Relaxed structures: HfSnO4

In HfSnO4, every Sn atom was replaced by Si, Ge or Zr. Each began in the structure of HfSnO4, and the atoms and the lattice relaxed within its symmetry.

HfSnO4 (P-4m2), unstable to distortion according to a learned potential, relaxed in PBE (VASP):
{"group": "P-4m2", "cell": {"a": 3.591, "c": 5.387}, "sites": [["Hf", "1a", 0, 0, 0], ["O", "2g", 0, 0.5, 0.3127], ["O", "2g", 0, 0.5, 0.8199], ["Sn", "1c", 0.5, 0.5, 0.5]]}

HfSnO4 (P-4m2), unstable to distortion according to a learned potential, relaxed in SCAN (VASP):
{"group": "P-4m2", "cell": {"a": 3.55, "c": 5.327}, "sites": [["Hf", "1a", 0, 0, 0], ["O", "2g", 0, 0.5, 0.3146], ["O", "2g", 0, 0.5, 0.8206], ["Sn", "1c", 0.5, 0.5, 0.5]]}

HfSiO4 (P-4m2), unstable to distortion according to a learned potential, relaxed in PBEsol (Quantum ESPRESSO) (doubtful):
{"group": "P-4m2", "cell": {"a": 3.305, "c": 5.413}, "sites": [["Hf", "1a", 0, 0, 0], ["O", "2g", 0, 0.5, 0.3628], ["O", "2g", 0, 0.5, 0.8154], ["Si", "1c", 0.5, 0.5, 0.5]]}

HfZrO4 (P-4m2), relaxed in SCAN (VASP):
{"group": "P-4m2", "cell": {"a": 3.573, "c": 5.202}, "sites": [["Hf", "1a", 0, 0, 0], ["O", "2g", 0, 0.5, 0.3019], ["O", "2g", 0, 0.5, 0.8076], ["Zr", "1c", 0.5, 0.5, 0.5]]}

HfGeO4 (P-4m2), held on the lattice of HfSnO4, relaxed in PBE (VASP):
{"group": "P-4m2", "cell": {"a": 3.591, "c": 5.386}, "sites": [["Ge", "1c", 0.5, 0.5, 0.5], ["Hf", "1a", 0, 0, 0], ["O", "2g", 0, 0.5, 0.3399], ["O", "2g", 0, 0.5, 0.8295]]}
